Relaxed structures: PbGeO3

In PbGeO3, every Ge atom was replaced by Si or Sn. Each began in the structure of PbGeO3, and the atoms and the lattice relaxed within its symmetry.

PbGeO3 (Pm-3m), relaxed in PBEsol (VASP):
{"group": "Pm-3m", "cell": {"a": 3.841}, "sites": [["Ge", "1a", 0, 0, 0], ["O", "3d", 0, 0, 0.5], ["Pb", "1b", 0.5, 0.5, 0.5]]}

PbSiO3 (Pm-3m), relaxed in PBEsol (VASP):
{"group": "Pm-3m", "cell": {"a": 3.707}, "sites": [["O", "3d", 0, 0, 0.5], ["Pb", "1b", 0.5, 0.5, 0.5], ["Si", "1a", 0, 0, 0]]}

PbSiO3 (Pm-3m), held on the lattice of PbGeO3, relaxed in PBEsol (VASP):
{"group": "Pm-3m", "cell": {"a": 3.842}, "sites": [["O", "3d", 0, 0, 0.5], ["Pb", "1b", 0.5, 0.5, 0.5], ["Si", "1a", 0, 0, 0]]}
